Crystal record: Cu6SnMoSe4S4 (Imm2)

Cu6SnMoSe4S4 was modelled from Cu6SnWSe8 (F-43m) by replacing 50% of the Se by S in an ordered pattern, then replacing W by Mo.

We optimised the atoms and lattice with plane-wave r2SCAN, keeping the symmetry. For comparison we relaxed it with the hybrid HSE06 and PBEsol.

Computing times, on virtual CPUs of a shared AMD EPYC server
Method | k-points | One run
r2SCAN | 5×5×5 | 2.2 min on 2 CPUs
PBEsol | 5×5×5 | 2.5 min on 1 CPU
r2SCAN+rVV10 | 5×5×5 | 66 s on 2 CPUs
r2SCAN50 | 2×2×2 | 1.8 min on 2 CPUs
HSE06 | 5×5×5 | 2.1 min on 12 CPUs
One run is the wall time to compute the 16-atom cell from scratch, at fixed geometry with those k-points, plus any analysis of its bands, orbitals and charges, which differs between methods. Semilocal runs correct the energies, forces and stresses of r2SCAN50 for a coarse k-mesh, and a single run's time leaves them out.

The formation energy's elemental references include the S8 molecule.

Band gap (eV): r2SCAN gives 0.53, HSE06 gives 1.39, PBEsol gives 0.16
Formation energy (eV/atom): r2SCAN gives −0.456, HSE06 gives −0.468, PBEsol gives −0.366
Volume per atom (Å³): r2SCAN gives 21.01, HSE06 gives 21.54, PBEsol gives 20.47
Bulk modulus (GPa): PBEsol gives 61
Harmonic-mean electron mass (m_e): r2SCAN gives 0.159, HSE06 gives 0.208
Harmonic-mean hole mass (m_e): r2SCAN gives 0.39, HSE06 gives 0.47

In r2SCAN the gap is direct. r2SCAN50 typically makes a semiconductor's gap 2.2 eV too wide. The hybrid r2SCAN50 in a DFT program disagrees on the band gap, giving 3.92 eV.

At 0 K, r2SCAN finds no imaginary vibration at the zone centre.

data_Cu6SnMoSe4S4
_symmetry_space_group_name_H-M 'Imm2'
_symmetry_Int_Tables_number 44
_cell_length_a 7.777
_cell_length_b 7.834
_cell_length_c 11.034
_cell_angle_alpha 90
_cell_angle_beta 90
_cell_angle_gamma 90
loop_
_atom_site_label
_atom_site_fract_x
_atom_site_fract_y
_atom_site_fract_z
Cu1 0.2519 0.244 0.0083
Cu2 0 0 0.2396
Cu3 0 0 0.7422
S1 0 0.2426 0.6218
Se1 0.2336 0 0.3842
S2 0 0.2337 0.116
Se2 0.2526 0 0.8727
Sn1 0.5 0 0.2498
Mo1 0 0 0.9959